Relaxed structures from a DFT study of interstitial N in C (Fd-3m)

They can include metastable forms and reference structures, such as a clean host or a free molecule. Learned potentials proposed many of the starting structures, and made any amorphous part.

A periodic cell (C128N, net moment 1 μB), relaxed in HSE06:
129
Lattice="7.1195 -7.1195 0 7.1195 0 7.1195 0 -7.1195 7.1195" pbc="T T T"
N 6.911 -6.674 0.444
C 4.856 -3.981 1.334
C 3.156 -2.248 1.334
C 6.447 -5.758 1.36
C 1.553 -0.49 1.379
C 7.589 -8.419 2.19
C 3.978 -4.889 2.23
C 2.228 -3.111 2.223
C 5.69 -6.665 2.268
C 6.673 -7.546 3.092
C 4.856 -5.785 3.137
C 8.459 -5.804 3.093
C 3.107 -4.001 3.118
C 6.671 -4.017 3.102
C 1.339 -2.215 3.105
C 4.906 -2.228 3.118
C 3.156 -0.444 3.137
C 7.571 -10.234 4.004
C 5.793 -8.454 3.992
C 9.348 -8.452 4.001
C 4.004 -6.673 4.003
C 7.563 -6.674 3.991
C 2.228 -4.896 4.007
C 5.779 -4.897 4
C 4.004 -3.114 4.004
C 6.681 -9.349 4.889
C 4.911 -7.565 4.884
C 8.451 -7.566 4.886
C 3.156 -5.784 4.871
C 6.68 -5.782 4.886
C 10.219 -5.782 4.884
C 1.339 -4.013 4.903
C 4.906 -4 4.89
C 8.451 -4 4.889
C 3.107 -2.228 4.891
C 6.67 -2.212 4.907
C 4.856 -0.444 4.871
C 2.317 -6.664 5.742
C 7.588 -12.048 5.819
C 5.793 -10.246 5.784
C 9.348 -10.236 5.786
C 4.035 -8.462 5.777
C 7.565 -8.459 5.78
C 11.098 -8.459 5.779
C 5.797 -6.675 5.778
C 9.33 -6.673 5.777
C 4.029 -4.888 5.778
C 7.562 -4.889 5.779
C 5.779 -3.111 5.787
C 1.552 -5.739 6.63
C 6.448 -0.471 6.648
C 6.673 -11.146 6.692
C 4.911 -9.354 6.673
C 8.451 -9.352 6.672
C 3.176 -7.575 6.663
C 6.682 -7.567 6.671
C 10.211 -7.567 6.671
C 4.919 -5.78 6.67
C 8.448 -5.781 6.671
C 11.953 -5.771 6.661
C 3.156 -3.981 6.675
C 6.68 -3.996 6.673
C 10.219 -3.994 6.672
C 4.856 -2.248 6.675
C 8.459 -2.204 6.694
C 5.69 -11.97 7.573
C 9.437 -11.971 7.553
C 4.004 -10.235 7.565
C 7.563 -10.247 7.564
C 11.123 -10.233 7.563
C 2.318 -8.497 7.574
C 5.797 -8.461 7.563
C 9.33 -8.46 7.565
C 12.81 -8.498 7.555
C 1.058 -6.673 7.565
C 4.045 -6.674 7.564
C 7.563 -6.674 7.564
C 11.083 -6.674 7.564
C 5.797 -4.888 7.565
C 9.33 -4.888 7.563
C 7.563 -3.101 7.564
C 8.459 -11.144 8.434
C 6.673 -2.202 8.436
C 6.68 -9.352 8.456
C 10.219 -9.354 8.455
C 4.919 -7.568 8.458
C 8.448 -7.567 8.457
C 11.952 -7.577 8.467
C 3.176 -5.773 8.465
C 6.682 -5.781 8.457
C 10.211 -5.781 8.457
C 4.911 -3.994 8.456
C 8.451 -3.996 8.456
C 7.543 -12.054 9.303
C 5.779 -10.237 9.341
C 9.334 -10.247 9.345
C 12.913 -10.222 9.344
C 7.562 -8.459 9.349
C 7.565 -4.889 9.349
C 9.437 -13.804 9.386
C 11.154 -12.006 9.352
C 4.029 -8.46 9.35
C 11.091 -8.463 9.352
C 5.797 -6.673 9.35
C 9.33 -6.675 9.35
C 10.239 -11.126 10.232
C 8.451 -9.348 10.239
C 12.012 -9.341 10.231
C 6.68 -7.565 10.242
C 10.219 -7.566 10.244
C 4.911 -5.782 10.244
C 8.451 -5.782 10.242
C 6.681 -3.999 10.239
C 11.123 -13.795 11.124
C 9.334 -12.013 11.11
C 12.913 -12.013 11.136
C 7.558 -10.234 11.124
C 11.124 -10.234 11.124
C 5.779 -8.451 11.127
C 9.334 -8.455 11.137
C 7.563 -6.674 11.137
C 12.012 -11.126 12.016
C 10.239 -9.342 12.016
C 8.459 -7.545 12.035
C 6.673 -5.803 12.036
C 12.81 -13.803 12.86
C 11.091 -12.005 12.895
C 9.334 -10.221 12.903
C 7.542 -8.413 12.944

A periodic cell (C128N, net moment 1 μB), relaxed in DD-RSH-CAM:
129
Lattice="7.1195 -7.1195 0 7.1195 0 7.1195 0 -7.1195 7.1195" pbc="T T T"
N 6.912 -6.674 0.444
C 4.856 -3.981 1.333
C 3.156 -2.247 1.334
C 6.447 -5.76 1.358
C 1.552 -0.489 1.378
C 7.588 -8.419 2.189
C 3.979 -4.889 2.23
C 2.228 -3.111 2.223
C 5.691 -6.664 2.268
C 6.673 -7.545 3.092
C 4.856 -5.785 3.137
C 8.459 -5.804 3.093
C 3.107 -4.001 3.118
C 6.67 -4.017 3.101
C 1.339 -2.215 3.105
C 4.907 -2.228 3.118
C 3.156 -0.444 3.137
C 7.571 -10.234 4.004
C 5.793 -8.454 3.992
C 9.348 -8.452 4.001
C 4.004 -6.672 4.003
C 7.563 -6.674 3.991
C 2.228 -4.896 4.007
C 5.779 -4.897 4
C 4.004 -3.114 4.004
C 6.681 -9.349 4.889
C 4.911 -7.565 4.884
C 8.451 -7.566 4.886
C 3.156 -5.785 4.871
C 6.68 -5.782 4.886
C 10.219 -5.782 4.884
C 1.339 -4.013 4.904
C 4.907 -4.001 4.891
C 8.451 -4 4.889
C 3.107 -2.228 4.891
C 6.67 -2.211 4.907
C 4.856 -0.443 4.871
C 2.317 -6.663 5.742
C 7.588 -12.048 5.819
C 5.793 -10.246 5.784
C 9.348 -10.237 5.786
C 4.034 -8.461 5.777
C 7.565 -8.459 5.779
C 11.098 -8.459 5.779
C 5.797 -6.675 5.778
C 9.33 -6.673 5.777
C 4.029 -4.888 5.778
C 7.562 -4.889 5.779
C 5.779 -3.11 5.787
C 1.552 -5.74 6.631
C 6.673 -11.146 6.693
C 4.91 -9.354 6.673
C 8.451 -9.352 6.672
C 3.175 -7.575 6.663
C 6.682 -7.567 6.671
C 10.211 -7.567 6.671
C 4.919 -5.78 6.67
C 8.448 -5.781 6.671
C 11.953 -5.771 6.661
C 3.156 -3.981 6.675
C 6.68 -3.996 6.672
C 10.219 -3.994 6.672
C 4.856 -2.247 6.675
C 8.459 -2.204 6.694
C 6.447 -0.469 6.65
C 5.691 -11.97 7.573
C 9.437 -11.971 7.552
C 4.004 -10.235 7.566
C 7.563 -10.247 7.564
C 11.123 -10.233 7.562
C 2.317 -8.496 7.575
C 5.797 -8.461 7.563
C 9.329 -8.46 7.565
C 12.81 -8.497 7.554
C 1.056 -6.673 7.565
C 4.045 -6.674 7.564
C 7.563 -6.674 7.564
C 11.082 -6.674 7.564
C 5.797 -4.888 7.565
C 9.329 -4.888 7.563
C 7.563 -3.101 7.564
C 8.459 -11.144 8.434
C 6.673 -2.202 8.436
C 6.68 -9.352 8.456
C 10.219 -9.354 8.455
C 4.92 -7.568 8.458
C 8.448 -7.567 8.457
C 11.953 -7.577 8.467
C 3.176 -5.773 8.464
C 6.682 -5.781 8.457
C 10.211 -5.781 8.457
C 4.91 -3.994 8.456
C 8.451 -3.996 8.456
C 7.543 -12.055 9.302
C 5.779 -10.238 9.341
C 9.334 -10.247 9.345
C 12.912 -10.222 9.344
C 7.562 -8.459 9.349
C 7.565 -4.889 9.349
C 9.437 -13.805 9.386
C 11.154 -12.007 9.351
C 4.029 -8.46 9.35
C 11.091 -8.462 9.352
C 5.797 -6.673 9.35
C 9.33 -6.675 9.35
C 10.239 -11.126 10.232
C 8.451 -9.349 10.239
C 12.012 -9.341 10.231
C 6.68 -7.565 10.242
C 10.219 -7.565 10.244
C 4.911 -5.783 10.244
C 8.451 -5.782 10.242
C 6.681 -3.999 10.239
C 11.123 -13.795 11.124
C 9.334 -12.013 11.11
C 12.913 -12.013 11.136
C 7.558 -10.234 11.124
C 11.124 -10.234 11.124
C 5.779 -8.451 11.127
C 9.334 -8.454 11.137
C 7.563 -6.674 11.137
C 12.012 -11.126 12.016
C 10.239 -9.342 12.016
C 8.459 -7.544 12.035
C 6.673 -5.803 12.036
C 12.81 -13.803 12.86
C 11.091 -12.005 12.896
C 9.334 -10.22 12.903
C 7.542 -8.412 12.945

A periodic cell (C128N, net moment 1 μB), relaxed in HSE06:
129
Lattice="7.1195 -7.1195 0 7.1195 0 7.1195 0 -7.1195 7.1195" pbc="T T T"
C 6.632 -5.88 1.344
C 4.907 -4.004 1.334
C 3.122 -2.239 1.335
C 1.336 -0.489 1.334
C 7.558 -8.479 2.229
C 5.76 -6.715 2.225
C 4.012 -4.89 2.227
C 2.227 -3.122 2.228
C 6.668 -7.592 3.122
C 4.898 -5.79 3.112
C 3.12 -4.007 3.119
C 6.717 -4.025 3.071
C 1.336 -2.239 3.121
C 4.908 -2.235 3.115
C 3.125 -0.476 3.123
C 8.445 -5.88 3.159
C 7.561 -10.239 4.012
C 5.778 -8.466 4.008
C 9.344 -8.47 4.013
C 4.007 -6.665 4.008
C 7.563 -6.716 4.028
C 2.225 -4.89 4.013
C 5.798 -4.9 3.99
C 4.008 -3.12 4.009
C 6.677 -9.341 4.898
C 4.895 -7.565 4.894
C 8.455 -7.565 4.895
C 3.112 -5.789 4.897
C 6.677 -5.79 4.891
C 10.235 -5.774 4.88
C 1.335 -4.003 4.907
C 4.895 -4.013 4.894
C 8.455 -4.003 4.883
C 3.115 -2.235 4.907
C 6.675 -2.235 4.881
C 4.895 -0.446 4.895
C 7.584 -12.014 5.808
C 5.792 -10.232 5.793
C 9.323 -10.23 5.805
C 4.007 -8.467 5.779
C 11.121 -8.454 5.786
C 7.563 -8.414 5.762
C 2.224 -6.717 5.76
C 5.778 -6.666 5.78
C 9.345 -6.657 5.774
C 3.99 -4.9 5.798
C 7.561 -4.89 5.775
C 5.778 -3.121 5.779
C 8.446 -9.249 6.633
C 1.344 -5.881 6.63
C 6.709 -11.098 6.709
C 4.899 -9.34 6.676
C 3.123 -7.592 6.667
C 6.67 -7.537 6.669
C 10.246 -7.531 6.663
C 4.892 -5.79 6.677
C 8.455 -5.77 6.667
C 12.029 -5.774 6.675
C 3.073 -4.025 6.716
C 6.67 -4.006 6.669
C 10.24 -4.004 6.669
C 4.883 -2.235 6.674
C 8.454 -2.239 6.668
C 6.666 -0.477 6.665
C 9.372 -12.247 7.538
C 7.517 -10.015 7.519
C 7.551 -13.859 7.552
C 5.806 -12.014 7.584
C 4.011 -10.239 7.561
C 11.102 -10.231 7.584
C 2.228 -8.479 7.559
C 12.893 -8.471 7.563
C 5.761 -8.414 7.564
C 9.357 -8.388 7.55
C 4.027 -6.717 7.563
C 11.133 -6.657 7.562
C 7.56 -6.649 7.561
C 5.774 -4.89 7.562
C 9.346 -4.888 7.561
C 7.56 -3.122 7.561
C 6.634 -9.247 8.446
C 3.161 -5.881 8.446
N 8.458 -11.775 8.453
C 8.454 -10.509 8.452
C 10.275 -9.251 8.461
C 4.896 -7.564 8.454
C 12.014 -7.564 8.454
C 8.455 -7.523 8.453
C 6.668 -5.77 8.455
C 10.242 -5.769 8.454
C 4.883 -4.003 8.454
C 8.455 -4.005 8.454
C 6.669 -2.239 8.453
C 11.1 -12.015 9.323
C 5.804 -10.23 9.323
C 12.895 -10.238 9.346
C 4.013 -8.471 9.345
C 11.144 -8.414 9.343
C 5.773 -6.656 9.346
C 9.346 -6.65 9.347
C 7.56 -4.887 9.347
C 9.355 -13.859 9.356
C 7.539 -12.242 9.37
C 9.388 -10.017 9.389
C 7.549 -8.387 9.357
C 10.2 -11.101 10.201
C 12.01 -9.341 10.231
C 6.664 -7.53 10.245
C 10.24 -7.537 10.239
C 4.88 -5.773 10.234
C 8.455 -5.77 10.24
C 6.669 -4.003 10.239
C 8.461 -9.249 10.273
C 11.122 -13.797 11.122
C 9.322 -12.016 11.103
C 12.898 -12.01 11.129
C 7.583 -10.231 11.102
C 11.113 -10.233 11.114
C 5.785 -8.452 11.122
C 9.343 -8.415 11.145
C 7.561 -6.656 11.134
C 12.015 -11.118 12.014
C 10.232 -9.341 12.009
C 8.454 -7.565 12.012
C 6.676 -5.773 12.03
C 12.904 -13.797 12.905
C 11.128 -12.01 12.899
C 9.346 -10.238 12.896
C 7.562 -8.471 12.894

A periodic cell (C128N, net moment 1 μB), relaxed in DD-RSH-CAM:
129
Lattice="7.1195 -7.1195 0 7.1195 0 7.1195 0 -7.1195 7.1195" pbc="T T T"
C 6.632 -5.88 1.345
C 4.908 -4.004 1.334
C 3.122 -2.239 1.335
C 1.336 -0.49 1.334
C 7.558 -8.479 2.229
C 5.76 -6.715 2.224
C 4.012 -4.889 2.227
C 2.227 -3.122 2.228
C 6.668 -7.592 3.122
C 4.898 -5.79 3.112
C 3.12 -4.007 3.119
C 6.718 -4.024 3.07
C 1.336 -2.239 3.121
C 4.908 -2.235 3.115
C 3.125 -0.477 3.123
C 8.445 -5.88 3.159
C 7.56 -10.239 4.012
C 5.778 -8.466 4.008
C 9.344 -8.47 4.013
C 4.007 -6.665 4.008
C 7.563 -6.716 4.028
C 2.225 -4.889 4.013
C 5.798 -4.901 3.99
C 4.008 -3.12 4.009
C 6.678 -9.34 4.898
C 4.895 -7.565 4.894
C 8.454 -7.565 4.895
C 3.112 -5.789 4.897
C 6.678 -5.79 4.891
C 10.235 -5.774 4.88
C 1.335 -4.003 4.907
C 4.895 -4.013 4.893
C 8.455 -4.003 4.882
C 3.115 -2.235 4.907
C 6.675 -2.235 4.881
C 4.895 -0.446 4.895
C 7.584 -12.014 5.808
C 5.792 -10.232 5.793
C 9.322 -10.23 5.806
C 4.007 -8.467 5.779
C 11.121 -8.454 5.786
C 7.563 -8.414 5.762
C 2.224 -6.717 5.76
C 5.778 -6.666 5.78
C 9.344 -6.656 5.774
C 3.989 -4.901 5.798
C 7.561 -4.89 5.775
C 5.778 -3.121 5.779
C 8.446 -9.248 6.633
C 1.345 -5.882 6.631
C 6.709 -11.098 6.709
C 4.899 -9.34 6.677
C 3.123 -7.593 6.667
C 6.67 -7.537 6.669
C 10.246 -7.531 6.663
C 4.892 -5.79 6.677
C 8.455 -5.769 6.667
C 12.03 -5.774 6.675
C 3.072 -4.025 6.717
C 6.67 -4.006 6.669
C 10.24 -4.004 6.669
C 4.883 -2.235 6.674
C 8.454 -2.239 6.668
C 6.666 -0.477 6.664
C 9.37 -12.248 7.54
C 7.518 -10.015 7.52
C 9.357 -8.387 7.55
C 7.55 -13.86 7.552
C 5.807 -12.014 7.585
C 4.011 -10.239 7.562
C 11.101 -10.231 7.584
C 2.228 -8.48 7.559
C 12.893 -8.471 7.563
C 5.761 -8.414 7.564
C 4.027 -6.718 7.564
C 11.132 -6.656 7.562
C 7.56 -6.648 7.561
C 5.774 -4.889 7.562
C 9.346 -4.887 7.561
C 7.56 -3.123 7.561
C 6.634 -9.246 8.446
C 3.161 -5.881 8.445
N 8.458 -11.775 8.453
C 8.454 -10.511 8.452
C 10.275 -9.25 8.461
C 4.897 -7.564 8.454
C 12.014 -7.564 8.454
C 8.455 -7.523 8.453
C 6.668 -5.769 8.454
C 10.242 -5.769 8.454
C 4.882 -4.004 8.454
C 8.455 -4.005 8.454
C 6.669 -2.24 8.453
C 11.1 -12.015 9.322
C 5.804 -10.23 9.323
C 12.894 -10.238 9.346
C 4.013 -8.471 9.345
C 11.144 -8.414 9.342
C 5.773 -6.656 9.346
C 9.346 -6.649 9.346
C 7.56 -4.887 9.347
C 9.355 -13.86 9.356
C 7.541 -12.243 9.368
C 9.387 -10.016 9.388
C 7.549 -8.386 9.357
C 10.199 -11.101 10.2
C 12.01 -9.341 10.231
C 6.664 -7.53 10.246
C 10.24 -7.537 10.239
C 4.88 -5.773 10.234
C 8.455 -5.77 10.24
C 6.67 -4.003 10.239
C 8.462 -9.249 10.273
C 11.122 -13.797 11.122
C 9.321 -12.016 11.102
C 12.898 -12.01 11.129
C 7.583 -10.231 11.102
C 11.113 -10.233 11.114
C 5.785 -8.453 11.122
C 9.342 -8.415 11.144
C 7.561 -6.655 11.134
C 12.015 -11.118 12.014
C 10.232 -9.341 12.009
C 8.455 -7.565 12.012
C 6.676 -5.773 12.03
C 12.904 -13.796 12.905
C 11.128 -12.01 12.899
C 9.345 -10.239 12.896
C 7.562 -8.471 12.894

A periodic cell (C128N, charge +1), relaxed in HSE06:
129
Lattice="7.1195 -7.1195 0 7.1195 0 7.1195 0 -7.1195 7.1195" pbc="T T T"
N 6.908 -6.674 0.444
C 4.853 -3.975 1.336
C 3.154 -2.25 1.336
C 1.533 -0.517 1.345
C 6.456 -5.722 1.35
C 7.579 -8.432 2.186
C 3.977 -4.887 2.23
C 2.226 -3.116 2.223
C 5.699 -6.662 2.261
C 6.677 -7.543 3.087
C 4.857 -5.779 3.136
C 8.456 -5.799 3.091
C 3.106 -4.001 3.12
C 6.669 -4.01 3.102
C 1.337 -2.22 3.103
C 4.904 -2.228 3.119
C 3.145 -0.45 3.124
C 7.567 -10.234 4.004
C 5.794 -8.452 3.988
C 9.343 -8.453 3.997
C 4 -6.675 4.008
C 7.564 -6.674 3.988
C 2.224 -4.896 4.011
C 5.78 -4.896 4
C 4.003 -3.114 4.004
C 6.68 -9.344 4.887
C 4.913 -7.564 4.883
C 8.451 -7.565 4.884
C 3.145 -5.779 4.885
C 6.68 -5.783 4.884
C 10.219 -5.784 4.883
C 1.337 -4.009 4.905
C 4.904 -4.001 4.889
C 8.451 -4.004 4.887
C 3.106 -2.227 4.888
C 6.668 -2.218 4.906
C 4.857 -0.449 4.873
C 7.579 -12.035 5.822
C 5.792 -10.24 5.781
C 9.346 -10.232 5.786
C 4.039 -8.464 5.771
C 7.565 -8.456 5.778
C 11.097 -8.461 5.779
C 2.309 -6.683 5.76
C 5.798 -6.675 5.777
C 9.33 -6.674 5.776
C 4.028 -4.888 5.782
C 7.563 -4.893 5.778
C 5.778 -3.116 5.787
C 6.67 -11.131 6.691
C 4.912 -9.351 6.671
C 8.452 -9.346 6.672
C 3.182 -7.582 6.662
C 6.683 -7.565 6.67
C 10.212 -7.567 6.67
C 4.92 -5.781 6.67
C 8.449 -5.783 6.67
C 11.955 -5.772 6.663
C 1.533 -5.711 6.664
C 3.155 -3.978 6.673
C 6.68 -4.002 6.671
C 10.221 -3.999 6.671
C 4.853 -2.253 6.672
C 8.464 -2.223 6.686
C 6.456 -0.506 6.658
C 5.688 -11.954 7.565
C 9.448 -11.956 7.576
C 4.003 -10.234 7.56
C 7.564 -10.236 7.564
C 11.122 -10.234 7.568
C 2.329 -8.511 7.552
C 5.798 -8.458 7.562
C 9.331 -8.457 7.566
C 12.807 -8.513 7.563
C 1.045 -6.674 7.564
C 4.047 -6.674 7.564
C 7.564 -6.674 7.564
C 11.084 -6.674 7.564
C 5.798 -4.89 7.566
C 9.331 -4.891 7.562
C 7.564 -3.112 7.564
C 8.464 -11.125 8.442
C 6.671 -2.217 8.437
C 6.68 -9.346 8.457
C 10.221 -9.348 8.457
C 4.92 -7.567 8.458
C 8.449 -7.565 8.458
C 11.955 -7.576 8.465
C 3.182 -5.767 8.466
C 6.683 -5.783 8.458
C 10.212 -5.781 8.458
C 4.912 -3.997 8.457
C 8.452 -4.002 8.456
C 7.553 -12.035 9.308
C 5.778 -10.232 9.341
C 12.912 -10.227 9.347
C 4.028 -8.461 9.346
C 9.428 -13.785 9.368
C 11.158 -12.003 9.357
C 9.338 -10.237 9.35
C 7.563 -8.455 9.35
C 11.094 -8.46 9.355
C 5.798 -6.673 9.351
C 9.33 -6.674 9.351
C 7.565 -4.893 9.35
C 10.24 -11.124 10.233
C 8.451 -9.344 10.241
C 12.013 -9.342 10.231
C 6.68 -7.565 10.244
C 10.219 -7.564 10.245
C 4.913 -5.784 10.245
C 8.451 -5.783 10.244
C 6.68 -4.004 10.241
C 11.12 -13.792 11.119
C 9.336 -12.013 11.109
C 12.913 -12.015 11.14
C 7.559 -10.234 11.124
C 11.126 -10.234 11.124
C 5.78 -8.452 11.127
C 9.336 -8.455 11.138
C 7.564 -6.674 11.14
C 12.013 -11.126 12.016
C 10.24 -9.344 12.015
C 8.456 -7.549 12.037
C 6.677 -5.804 12.041
C 12.819 -13.805 12.867
C 11.094 -12.007 12.893
C 9.338 -10.231 12.898
C 7.553 -8.433 12.939

A periodic cell (C128N, atomic moments summing to 0.6 μB), relaxed in HSE06:
129
Lattice="7.1195 -7.1195 0 7.1195 0 7.1195 0 -7.1195 7.1195" pbc="T T T"
N 6.91 -6.674 0.444
C 4.854 -3.98 1.335
C 3.157 -2.247 1.335
C 6.445 -5.756 1.362
C 1.553 -0.492 1.381
C 7.588 -8.419 2.189
C 3.978 -4.888 2.231
C 2.228 -3.111 2.223
C 5.688 -6.667 2.269
C 6.674 -7.545 3.091
C 4.854 -5.784 3.138
C 8.459 -5.804 3.093
C 3.105 -4 3.119
C 6.67 -4.018 3.101
C 1.338 -2.215 3.105
C 4.907 -2.229 3.119
C 3.157 -0.445 3.137
C 7.571 -10.234 4.004
C 5.794 -8.454 3.99
C 9.348 -8.452 4.001
C 4.003 -6.674 4.005
C 7.564 -6.674 3.991
C 2.228 -4.896 4.008
C 5.779 -4.897 4.001
C 4.004 -3.114 4.004
C 6.68 -9.348 4.889
C 4.912 -7.566 4.884
C 8.451 -7.566 4.886
C 3.156 -5.783 4.872
C 6.68 -5.782 4.885
C 10.218 -5.783 4.884
C 1.338 -4.013 4.903
C 4.906 -4 4.89
C 8.45 -4 4.889
C 3.105 -2.229 4.89
C 6.67 -2.211 4.908
C 4.855 -0.445 4.87
C 2.319 -6.666 5.742
C 7.588 -12.049 5.819
C 5.794 -10.248 5.784
C 9.347 -10.237 5.786
C 4.036 -8.463 5.775
C 7.565 -8.459 5.779
C 11.097 -8.46 5.778
C 5.798 -6.675 5.777
C 9.329 -6.673 5.777
C 4.031 -4.888 5.778
C 7.562 -4.89 5.779
C 5.779 -3.111 5.787
C 1.553 -5.736 6.628
C 6.446 -0.473 6.646
C 6.674 -11.146 6.693
C 4.912 -9.354 6.672
C 8.451 -9.352 6.672
C 3.179 -7.577 6.662
C 6.683 -7.567 6.671
C 10.211 -7.568 6.67
C 4.92 -5.781 6.67
C 8.448 -5.781 6.671
C 11.95 -5.771 6.661
C 3.157 -3.981 6.673
C 6.68 -3.996 6.672
C 10.218 -3.994 6.672
C 4.854 -2.248 6.674
C 8.459 -2.203 6.694
C 5.688 -11.968 7.571
C 9.439 -11.97 7.556
C 4.004 -10.233 7.564
C 7.564 -10.247 7.564
C 11.123 -10.234 7.564
C 2.319 -8.497 7.572
C 5.798 -8.46 7.563
C 9.329 -8.46 7.565
C 12.808 -8.499 7.557
C 1.063 -6.672 7.567
C 4.045 -6.674 7.564
C 7.564 -6.674 7.564
C 11.081 -6.674 7.564
C 5.798 -4.888 7.565
C 9.329 -4.888 7.563
C 7.564 -3.101 7.564
C 8.459 -11.145 8.434
C 6.674 -2.202 8.435
C 6.68 -9.352 8.455
C 10.218 -9.354 8.456
C 4.92 -7.568 8.458
C 8.448 -7.567 8.457
C 11.95 -7.577 8.467
C 3.18 -5.772 8.467
C 6.683 -5.781 8.457
C 10.211 -5.78 8.458
C 4.913 -3.994 8.456
C 8.451 -3.996 8.456
C 7.544 -12.056 9.301
C 5.779 -10.237 9.341
C 9.332 -10.247 9.344
C 12.913 -10.22 9.344
C 4.031 -8.46 9.35
C 7.561 -8.459 9.348
C 7.565 -4.889 9.349
C 9.439 -13.802 9.387
C 11.156 -12.004 9.353
C 11.09 -8.463 9.353
C 5.798 -6.673 9.35
C 9.329 -6.675 9.35
C 10.237 -11.126 10.232
C 8.45 -9.349 10.238
C 12.012 -9.342 10.232
C 6.68 -7.566 10.243
C 10.218 -7.566 10.244
C 4.912 -5.782 10.244
C 8.451 -5.782 10.242
C 6.68 -3.999 10.239
C 11.123 -13.793 11.124
C 9.333 -12.013 11.11
C 12.913 -12.013 11.138
C 7.557 -10.234 11.124
C 11.123 -10.234 11.123
C 5.779 -8.451 11.127
C 9.333 -8.455 11.137
C 7.564 -6.674 11.137
C 12.012 -11.126 12.016
C 10.237 -9.342 12.016
C 8.459 -7.544 12.035
C 6.674 -5.803 12.036
C 12.808 -13.801 12.858
C 11.09 -12.004 12.894
C 9.333 -10.221 12.903
C 7.544 -8.412 12.946

A periodic cell (C128N, charge -1), relaxed in HSE06:
129
Lattice="7.1195 -7.1195 0 7.1195 0 7.1195 0 -7.1195 7.1195" pbc="T T T"
C 4.919 -4.012 1.341
C 3.13 -2.247 1.343
C 1.343 -0.498 1.343
C 6.642 -5.894 1.352
C 7.566 -8.488 2.237
C 5.769 -6.722 2.231
C 4.021 -4.896 2.233
C 2.235 -3.13 2.236
C 6.676 -7.598 3.13
C 4.908 -5.796 3.119
C 3.128 -4.014 3.128
C 6.74 -4.036 3.062
C 1.343 -2.247 3.13
C 4.92 -2.246 3.121
C 3.132 -0.488 3.132
C 8.453 -5.892 3.165
C 7.568 -10.246 4.024
C 5.786 -8.471 4.016
C 9.352 -8.48 4.024
C 4.014 -6.669 4.016
C 7.573 -6.723 4.035
C 2.232 -4.896 4.023
C 5.806 -4.906 3.996
C 4.016 -3.128 4.018
C 6.685 -9.344 4.907
C 4.902 -7.57 4.902
C 8.461 -7.57 4.901
C 3.12 -5.796 4.909
C 6.685 -5.795 4.897
C 10.241 -5.78 4.888
C 1.342 -4.013 4.919
C 4.902 -4.022 4.902
C 8.463 -4.011 4.885
C 3.121 -2.246 4.92
C 6.684 -2.246 4.884
C 4.902 -0.454 4.903
C 7.589 -12.022 5.819
C 5.802 -10.237 5.804
C 9.323 -10.238 5.822
C 4.014 -8.472 5.788
C 11.126 -8.46 5.797
C 7.571 -8.415 5.767
C 2.23 -6.723 5.771
C 5.786 -6.669 5.788
C 9.352 -6.665 5.782
C 3.995 -4.906 5.807
C 7.569 -4.896 5.782
C 5.785 -3.128 5.787
C 8.443 -9.257 6.64
C 1.351 -5.893 6.642
C 6.722 -11.098 6.722
C 4.906 -9.344 6.685
C 3.129 -7.598 6.676
C 6.676 -7.542 6.674
C 10.249 -7.54 6.676
C 4.896 -5.795 6.685
C 8.463 -5.777 6.675
C 12.037 -5.78 6.683
C 3.062 -4.034 6.742
C 6.676 -4.014 6.676
C 10.247 -4.01 6.676
C 4.885 -2.246 6.684
C 8.461 -2.247 6.674
C 6.673 -0.489 6.672
C 7.535 -10.021 7.533
C 7.556 -13.871 7.559
C 9.368 -12.263 7.555
C 5.818 -12.022 7.591
C 4.021 -10.246 7.57
C 11.099 -10.239 7.599
C 2.235 -8.488 7.568
C 12.898 -8.48 7.57
C 5.765 -8.416 7.574
C 9.36 -8.399 7.562
C 4.032 -6.723 7.574
C 7.567 -6.656 7.569
C 11.141 -6.664 7.57
C 5.779 -4.897 7.571
C 9.354 -4.894 7.569
C 7.566 -3.13 7.568
C 6.641 -9.257 8.443
N 8.461 -11.784 8.465
C 8.465 -10.512 8.461
C 10.284 -9.257 8.48
C 4.901 -7.569 8.461
C 12.023 -7.57 8.464
C 8.463 -7.528 8.463
C 3.163 -5.891 8.454
C 6.674 -5.777 8.462
C 10.249 -5.777 8.462
C 4.885 -4.011 8.463
C 8.462 -4.012 8.463
C 6.674 -2.248 8.462
C 11.103 -12.021 9.332
C 5.821 -10.239 9.325
C 9.364 -13.87 9.367
C 7.552 -12.264 9.371
C 12.899 -10.246 9.354
C 9.389 -10.02 9.389
C 4.023 -8.48 9.354
C 7.56 -8.399 9.362
C 11.155 -8.414 9.351
C 5.78 -6.664 9.354
C 9.354 -6.656 9.356
C 7.566 -4.894 9.356
C 10.203 -11.099 10.203
C 12.017 -9.344 10.24
C 6.675 -7.54 10.249
C 10.249 -7.543 10.249
C 4.887 -5.78 10.242
C 6.676 -4.009 10.248
C 8.48 -9.257 10.283
C 8.462 -5.777 10.25
C 11.128 -13.805 11.13
C 9.331 -12.022 11.105
C 12.904 -12.015 11.137
C 7.596 -10.239 11.101
C 11.118 -10.237 11.12
C 5.794 -8.46 11.128
C 7.568 -6.664 11.143
C 9.349 -8.415 11.157
C 12.022 -11.12 12.022
C 10.24 -9.344 12.017
C 8.464 -7.569 12.023
C 6.682 -5.78 12.037
C 12.912 -13.805 12.914
C 11.136 -12.016 12.906
C 9.352 -10.245 12.901
C 7.568 -8.48 12.899
